Monoclinic TiSnSi8C10 from first principles

TiSnSi8C10 was built from SnSi4C5 (R3m; itself made from SiC by substitution) by replacing 50% of the Sn by Ti in an ordered pattern.

Structure relaxed by LDA in the program VASP. Also run on that structure: the hybrid HSE06 (VASP).

Computing times, on virtual CPUs of a shared server
Method | k-points | One run
LDA (VASP) | 7×4×2 | 4.5 min on 1 CPU
mBJ (VASP) | 7×4×2 | 21 min on 4 CPUs
HSE06 (VASP) | 4×3×1 | 6.8 min on 4 CPUs
One run is the wall time to compute the 20-atom cell from scratch, at fixed geometry with those k-points, plus any analysis of its bands, orbitals and charges, which differs between methods.

The HSE06 k-mesh misses a band edge, which was reached by a step of 0.38 eV along the LDA bands. The formation energy's elemental references include diamond-cubic C.

The crystal is monoclinic (Pm). Its primitive cell in extended XYZ format, in Å:
20
Lattice="3.1247 0 0 0 0.0118 -5.3689 0 13.0112 1.7613" pbc="T T T"
C 0 12.931 -3.603
C 1.562 12.916 -0.921
C 1.562 2.428 -4.477
C 0 2.354 -1.791
C 0 5.449 -3.692
C 1.562 5.472 -0.801
C 0 7.931 -0.026
C 1.562 7.921 -2.709
C 1.562 10.422 0.872
C 0 10.423 -1.815
Si 0 1.803 0.022
Si 1.562 1.789 -2.708
Si 0 7.309 -3.612
Si 1.562 7.32 -0.909
Si 0 9.813 -0.022
Si 1.562 9.809 -2.707
Si 1.562 12.309 0.875
Si 0 12.306 -1.816
Ti 1.562 4.545 -4.482
Sn 0 4.504 -1.795

Band gap (eV): LDA gives 1.29, HSE06 gives 2.17
Formation energy (eV/atom): LDA gives −0.076
Volume per atom (Å³): LDA gives 10.92

In LDA the gap is indirect; the valence edge is mainly C p. The tight-binding model GFN1-xTB disagrees on the band gap, giving 0.71 eV.

At 0 K, the machine-learned potential MACE-MPA-0+D3(BJ) finds no imaginary vibration in a supercell of 80 atoms. Its LDA energy of mixing from SnSi4C5 and TiSi4C5 in the R3m structure is −12 meV/atom.